Relaxed structures: TiTaNbC3

Films of TiTaNbC3 with (010) faces were cut to different thicknesses. Each has the bulk's composition, and bare surfaces. Indices refer to the conventional cell of the ordered crystal (Imm2). The in-plane lattice was held at the bulk's, and all atoms relaxed.

The (010) surface of TiTaNbC3 (Imm2), 4.4 Å film, relaxed in PBEsol (GPAW):
12
Lattice="9.3326 0 0 0 3.1133 0 0 0 15.1977" pbc="T T F"
C 9.321 0 6.432
C 3.138 0 6.499
C 6.207 0 6.507
Nb 1.542 1.557 6.576
Ti 4.673 1.557 6.605
Ta 7.783 1.557 6.604
Ti 0.007 0 8.592
Ta 3.117 0 8.593
Nb 6.209 0 8.622
C 1.54 1.557 8.691
C 7.804 1.557 8.699
C 4.654 1.557 8.766

The (010) surface of TiTaNbC3 (Imm2), 6.6 Å film, relaxed in PBEsol (GPAW):
18
Lattice="9.3326 0 0 0 3.1133 0 0 0 17.3954" pbc="T T F"
C 3.137 0 6.464
C 6.207 0 6.45
C 9.321 0 6.464
Nb 1.56 1.557 6.633
Ti 4.668 1.557 6.602
Ta 7.77 1.557 6.636
Ti 0.005 0 8.698
Ta 3.151 0 8.698
Nb 6.177 0 8.698
C 1.535 1.557 8.698
C 4.657 1.557 8.698
C 7.808 1.557 8.698
Nb 1.56 1.557 10.763
Ti 4.668 1.557 10.793
Ta 7.77 1.557 10.759
C 3.137 0 10.932
C 6.207 0 10.945
C 9.321 0 10.932

The (010) surface of TiTaNbC3 (Imm2), 6.6 Å film, relaxed in PBE (SIESTA):
18
Lattice="9.4236 0 0 0 3.143 0 0 0 17.3954" pbc="T T F"
C 3.169 0 6.442
C 6.276 0 6.425
C 9.404 0 6.438
Nb 1.574 1.571 6.611
Ti 4.714 1.571 6.583
Ta 7.847 1.571 6.621
Ti 0.007 0 8.698
Ta 3.181 0 8.698
Nb 6.235 0 8.698
C 1.554 1.571 8.698
C 4.694 1.571 8.698
C 7.886 1.571 8.698
Nb 1.574 1.571 10.784
Ti 4.714 1.571 10.812
Ta 7.847 1.571 10.775
C 3.169 0 10.954
C 6.276 0 10.97
C 9.404 0 10.958

The (010) surface of TiTaNbC3 (Imm2), 8.8 Å film, relaxed in PBEsol (GPAW):
24
Lattice="9.3326 0 0 0 3.1133 0 0 0 19.5931" pbc="T T F"
C 9.32 0 6.448
C 3.139 0 6.479
C 6.205 0 6.475
Nb 1.557 1.557 6.612
Ti 4.671 1.557 6.612
Ta 7.77 1.557 6.625
C 1.531 1.557 8.643
Ti 0.007 0 8.736
Ta 3.14 0 8.739
C 4.655 1.557 8.682
C 7.814 1.557 8.659
Nb 6.186 0 8.756
Nb 1.52 1.557 10.837
C 3.148 0 10.934
C 6.197 0 10.95
C 9.321 0 10.911
Ti 4.674 1.557 10.857
Ta 7.806 1.557 10.854
Ti 0.004 0 12.981
Ta 3.104 0 12.968
Nb 6.224 0 12.982
C 1.539 1.557 13.118
C 4.653 1.557 13.145
C 7.806 1.557 13.114

The (010) surface of TiTaNbC3 (Imm2), 8.8 Å film, relaxed in PBE (SIESTA):
24
Lattice="9.4236 0 0 0 3.143 0 0 0 19.5931" pbc="T T F"
C 3.17 0 6.446
C 6.274 0 6.439
C 9.403 0 6.412
Nb 1.571 1.571 6.581
Ti 4.718 1.571 6.582
Ta 7.847 1.571 6.601
C 1.55 1.571 8.636
Ti 0.009 0 8.73
Ta 3.17 0 8.73
Nb 6.244 0 8.747
C 4.692 1.571 8.67
C 7.893 1.571 8.651
Nb 1.533 1.571 10.846
C 3.181 0 10.942
C 9.404 0 10.923
Ti 4.721 1.571 10.863
Ta 7.882 1.571 10.863
C 6.262 0 10.957
Ti 0.006 0 13.011
Ta 3.135 0 12.992
Nb 6.282 0 13.012
C 7.882 1.571 13.147
C 1.562 1.571 13.154
C 4.692 1.571 13.181
